Sr4BiP2 (I-42d)

The starting structure is a calculated one from the Alexandria database (agm005929142).

How was it computed?
r2SCAN: meta-GGA DFT (our DFT code), gave the structure
PBEsol: plane-wave DFT (our DFT code), relaxed for itself
HSE03: hybrid DFT (our DFT code), relaxed for itself
HSE06: hybrid DFT (our DFT code), relaxed for itself

Computing times, on virtual CPUs of a shared AMD EPYC server
Method | k-points | One run
r2SCAN (our DFT code) | 5×5×5 | 2.1 min on 1 CPU
r2SCAN (VASP) | 5×5×5 | not given
PBEsol (our DFT code) | 5×5×5 | 64 s on 1 CPU
SCAN (VASP) | 5×5×5 | not given
HSE03 (our DFT code) | 5×5×5 | 90 s on 8 CPUs
HSE06 (our DFT code) | 5×5×5 | 98 s on 8 CPUs
One run is the wall time to compute the 14-atom cell from scratch, at fixed geometry with those k-points, plus any analysis of its bands, orbitals and charges, which differs between methods.

The formation energy's elemental references include orthorhombic P. HSE03 tends to make a metal's bands too wide and its moments too large, so a GGA is often nearer to measurement. HSE06 tends to make a metal's bands too wide and its moments too large, so a GGA is often nearer to measurement. HSE03 is the screened hybrid HSE with about the range that was first printed for it, which is shorter than HSE06's. The density of states is a broadened average over interpolated bands, and can be 20% or more from the value at the Fermi level itself.

What does the calculation predict?
Property | r2SCAN | PBEsol | HSE03 | HSE06
Formation energy (eV/atom) | −1.135 | −0.967 | n/a | −1.014
Bulk modulus (GPa) | n/a | 36 | 33 | 33
Density of states within 0.4 eV of E_F (states/eV per atom) | 0.74 | 0.73 | 0.67 | 0.63
Shear modulus (GPa) | n/a | 15 | 12 | 11

The machine-learned potential MACE-MPA-0 has no result, as it relaxes the crystal to another structure.

What is known of its stability?
At 0 K, PBEsol finds no imaginary vibration at the zone centre.

Where are the atoms?
data_Sr4BiP2
_symmetry_space_group_name_H-M 'I-42d'
_symmetry_Int_Tables_number 122
_cell_length_a 9.627
_cell_length_b 9.627
_cell_length_c 9.507
_cell_angle_alpha 90
_cell_angle_beta 90
_cell_angle_gamma 90
loop_
_atom_site_label
_atom_site_fract_x
_atom_site_fract_y
_atom_site_fract_z
P1 0.25 0.1214 0.375
Sr1 0.327 0.0711 0.068
Bi1 0 0 0